Relaxed structures: CdHg2S3

Films of CdHg2S3 with (11-20) faces were cut to different thicknesses. Each has the bulk's composition, and bare surfaces. Indices refer to the conventional cell of the ordered crystal (P3m1). On the cubic axes of the simpler crystal in which Cd and Hg aren't told apart, (11-20) is of the type {110}. The in-plane lattice was held at the bulk's, and all atoms relaxed.

The (11-20) surface of CdHg2S3 (P3m1), 4.2 Å film, relaxed in PBEsol (Quantum ESPRESSO):
12
Lattice="10.1442 0 0 0 7.1931 0 0 0 15.0772" pbc="T T F"
S 0.973 1.409 6.302
S 7.733 3.77 6.312
S 4.331 6.118 6.334
Cd 3.253 0.978 7.174
Hg 10.036 3.476 7.195
Hg 6.643 5.828 7.197
Hg 6.643 2.231 7.88
Cd 3.253 4.575 7.903
Hg 10.036 7.073 7.882
S 4.331 2.522 8.743
S 7.733 0.173 8.765
S 0.973 5.006 8.775

The (11-20) surface of CdHg2S3 (P3m1), 6.2 Å film, relaxed in PBEsol (Quantum ESPRESSO):
18
Lattice="10.1442 0 0 0 7.1931 0 0 0 17.1544" pbc="T T F"
S 0.894 1.205 6.337
S 7.607 3.639 6.342
S 4.214 6.032 6.389
Cd 3.281 1.045 6.914
Hg 9.983 3.35 6.887
Hg 6.597 5.811 6.934
Hg 0.209 0.191 8.577
S 7.747 0.15 8.577
S 4.335 2.566 8.577
Hg 6.943 2.598 8.577
S 0.92 4.904 8.577
Cd 3.459 4.967 8.577
Cd 3.281 1.045 10.24
Hg 6.597 5.811 10.22
Hg 9.983 3.35 10.267
S 0.894 1.205 10.817
S 7.607 3.639 10.813
S 4.214 6.032 10.765

The (11-20) surface of CdHg2S3 (P3m1), 8.3 Å film, relaxed in PBEsol (Quantum ESPRESSO):
24
Lattice="10.1442 0 0 0 7.1931 0 0 0 19.2315" pbc="T T F"
S 0.893 1.325 6.273
S 7.696 3.712 6.315
S 4.225 6.034 6.364
Cd 3.208 0.973 7.062
Hg 10.032 3.426 7.13
Hg 6.56 5.777 7.102
Hg 0.01 0.005 8.17
Hg 6.824 2.365 8.196
Cd 3.431 4.864 8.425
S 7.684 0.072 8.741
S 4.305 2.491 8.676
S 0.926 4.924 8.785
S 0.926 1.327 10.447
S 7.684 3.668 10.49
S 4.305 6.087 10.555
Cd 3.431 1.267 10.807
Hg 6.824 5.962 11.036
Hg 0.01 3.601 11.061
Hg 6.56 2.181 12.129
Hg 10.032 7.022 12.102
Cd 3.208 4.569 12.169
S 7.696 0.115 12.916
S 4.225 2.437 12.867
S 0.893 4.922 12.958
